Relaxed structures: Na2MnSnBr6

One point defect at a time was put into Na2MnSnBr6: Na-on-Sn antisite; Br-on-Sn antisite. The perfect cell has 40 atoms. Its lattice was held, and the atoms relaxed.

Na2MnSnBr6 (R3), spin-polarized, relaxed in r2SCAN:
{"group": "R3", "cell": {"a": 7.258, "c": 19.633}, "sites": [["Br", "9b", 0.0089, 0.3673, 0.4301], ["Br", "9b", 0.0431, 0.677, 0.2713], ["Mn", "3a", 0, 0, 0.6929], ["Na", "3a", 0, 0, 0.0021], ["Na", "3a", 0, 0, 0.4954], ["Sn", "3a", 0, 0, 0.1963]]}

Na2MnSnBr6 (R3), spin-polarized, relaxed in PBEsol:
{"group": "R3", "cell": {"a": 7.229, "c": 19.295}, "sites": [["Br", "9b", 0.0106, 0.3752, 0.4309], ["Br", "9b", 0.05, 0.683, 0.2725], ["Mn", "3a", 0, 0, 0.6926], ["Na", "3a", 0, 0, 0.4933], ["Na", "3a", 0, 0, 0.9994], ["Sn", "3a", 0, 0, 0.1954]]}

Na2MnSnBr6 (R3), spin-polarized, relaxed in r2SCAN+rVV10:
{"group": "R3", "cell": {"a": 7.194, "c": 19.478}, "sites": [["Br", "9b", 0.0095, 0.3643, 0.43], ["Br", "9b", 0.0394, 0.6729, 0.2709], ["Mn", "3a", 0, 0, 0.6924], ["Na", "3a", 0, 0, 0.0034], ["Na", "3a", 0, 0, 0.4962], ["Sn", "3a", 0, 0, 0.196]]}

A neutral Na-on-Sn antisite in Na2MnSnBr6 (R3), 40-atom cell, spin-polarized, relaxed in r2SCAN:
{"group": "R3", "cell": {"a": 14.515, "c": 19.633}, "sites": [["Br", "9b", 0.0107, 0.6899, 0.9383], ["Br", "9b", 0.011, 0.1527, 0.6054], ["Br", "9b", 0.0123, 0.1863, 0.9373], ["Br", "9b", 0.0169, 0.3477, 0.0987], ["Br", "9b", 0.0273, 0.8522, 0.0976], ["Br", "9b", 0.1492, 0.6691, 0.098], ["Br", "9b", 0.1626, 0.1475, 0.7634], ["Br", "9b", 0.177, 0.4801, 0.9412], ["Mn", "3a", 0, 0, 0.692], ["Mn", "9b", 0.1656, 0.3334, 0.0251], ["Na", "3a", 0, 0, 0.0074], ["Na", "3a", 0, 0, 0.198], ["Na", "3a", 0, 0, 0.4922], ["Na", "9b", 0.0045, 0.4998, 0.9972], ["Na", "9b", 0.1685, 0.8262, 0.8281], ["Sn", "9b", 0.167, 0.3361, 0.5275]]}

A neutral Na-on-Sn antisite in Na2MnSnBr6 (R3), 40-atom cell, spin-polarized, relaxed in PBEsol:
{"group": "R3", "cell": {"a": 14.458, "c": 19.295}, "sites": [["Br", "9b", 0.0124, 0.6938, 0.9398], ["Br", "9b", 0.0136, 0.1905, 0.9393], ["Br", "9b", 0.0139, 0.1517, 0.6065], ["Br", "9b", 0.0218, 0.3506, 0.0991], ["Br", "9b", 0.0304, 0.8541, 0.0984], ["Br", "9b", 0.1465, 0.6708, 0.0983], ["Br", "9b", 0.1608, 0.1431, 0.7635], ["Br", "9b", 0.179, 0.4798, 0.9423], ["Mn", "3a", 0, 0, 0.6912], ["Mn", "9b", 0.0007, 0.4996, 0.6913], ["Na", "3a", 0, 0, 0.0055], ["Na", "3a", 0, 0, 0.1985], ["Na", "3a", 0, 0, 0.4894], ["Na", "9b", 0.0039, 0.4997, 0.9949], ["Na", "9b", 0.1687, 0.8272, 0.8261], ["Sn", "9b", 0.1672, 0.3357, 0.5269]]}

A neutral Na-on-Sn antisite in Na2MnSnBr6 (R3), 40-atom cell, spin-polarized, relaxed in r2SCAN+rVV10:
{"group": "R3", "cell": {"a": 14.388, "c": 19.478}, "sites": [["Br", "9b", 0.0093, 0.1526, 0.6052], ["Br", "9b", 0.0102, 0.6886, 0.9387], ["Br", "9b", 0.0131, 0.1848, 0.9371], ["Br", "9b", 0.0151, 0.346, 0.098], ["Br", "9b", 0.0264, 0.8512, 0.0985], ["Br", "9b", 0.1508, 0.6695, 0.0982], ["Br", "9b", 0.1625, 0.1493, 0.7632], ["Br", "9b", 0.1766, 0.4811, 0.9406], ["Mn", "3a", 0, 0, 0.6917], ["Mn", "9b", 0.0002, 0.499, 0.6913], ["Na", "3a", 0, 0, 0.0086], ["Na", "3a", 0, 0, 0.1973], ["Na", "3a", 0, 0, 0.4931], ["Na", "9b", 0.0048, 0.5002, 0.9978], ["Na", "9b", 0.1682, 0.8262, 0.8288], ["Sn", "9b", 0.1668, 0.3361, 0.527]]}

A neutral Br-on-Sn antisite in Na2MnSnBr6 (R3), 40-atom cell, spin-polarized, relaxed in r2SCAN (doubtful):
{"group": "R3", "cell": {"a": 14.515, "c": 19.633}, "sites": [["Br", "3a", 0, 0, 0.1735], ["Br", "9b", 0.0013, 0.8207, 0.4295], ["Br", "9b", 0.0039, 0.6499, 0.6009], ["Br", "9b", 0.0108, 0.1851, 0.9403], ["Br", "9b", 0.0127, 0.1534, 0.6073], ["Br", "9b", 0.0207, 0.3496, 0.102], ["Br", "9b", 0.0311, 0.8319, 0.0893], ["Br", "9b", 0.1619, 0.1488, 0.7651], ["Br", "9b", 0.17, 0.4763, 0.9451], ["Mn", "3a", 0, 0, 0.694], ["Mn", "9b", 0.1705, 0.8266, 0.0218], ["Na", "3a", 0, 0, 0.0208], ["Na", "3a", 0, 0, 0.4955], ["Na", "9b", 0.1644, 0.3341, 0.3337], ["Na", "9b", 0.1718, 0.3455, 0.8295], ["Sn", "9b", 0.1671, 0.3376, 0.5288]]}

A neutral Br-on-Sn antisite in Na2MnSnBr6 (R3), 40-atom cell, spin-polarized, relaxed in PBEsol:
{"group": "R3", "cell": {"a": 14.458, "c": 19.295}, "sites": [["Br", "3a", 0, 0, 0.1702], ["Br", "9b", 0.0008, 0.8166, 0.4301], ["Br", "9b", 0.003, 0.6462, 0.601], ["Br", "9b", 0.0155, 0.1954, 0.9425], ["Br", "9b", 0.0166, 0.1527, 0.6085], ["Br", "9b", 0.0271, 0.3542, 0.1026], ["Br", "9b", 0.0386, 0.8349, 0.0888], ["Br", "9b", 0.1599, 0.1456, 0.7657], ["Br", "9b", 0.179, 0.4829, 0.949], ["Mn", "3a", 0, 0, 0.6941], ["Mn", "9b", 0.1705, 0.8248, 0.0209], ["Na", "3a", 0, 0, 0.019], ["Na", "3a", 0, 0, 0.4929], ["Na", "9b", 0.1636, 0.3352, 0.331], ["Na", "9b", 0.1735, 0.3542, 0.8276], ["Sn", "9b", 0.1682, 0.3378, 0.5281]]}

A neutral Br-on-Sn antisite in Na2MnSnBr6 (R3), 40-atom cell, spin-polarized, relaxed in r2SCAN+rVV10 (doubtful):
{"group": "R3", "cell": {"a": 14.388, "c": 19.478}, "sites": [["Br", "3a", 0, 0, 0.1773], ["Br", "9b", 0.0015, 0.821, 0.4301], ["Br", "9b", 0.0022, 0.6513, 0.6001], ["Br", "9b", 0.0112, 0.1534, 0.607], ["Br", "9b", 0.0124, 0.184, 0.9399], ["Br", "9b", 0.0204, 0.3475, 0.1013], ["Br", "9b", 0.0257, 0.8288, 0.0888], ["Br", "9b", 0.1618, 0.1501, 0.7648], ["Br", "9b", 0.1712, 0.4773, 0.9448], ["Mn", "3a", 0, 0, 0.6937], ["Mn", "9b", 0.17, 0.8288, 0.0217], ["Na", "3a", 0, 0, 0.0224], ["Na", "3a", 0, 0, 0.4958], ["Na", "9b", 0.1636, 0.3334, 0.3343], ["Na", "9b", 0.1705, 0.3437, 0.8302], ["Sn", "9b", 0.1678, 0.337, 0.5285]]}
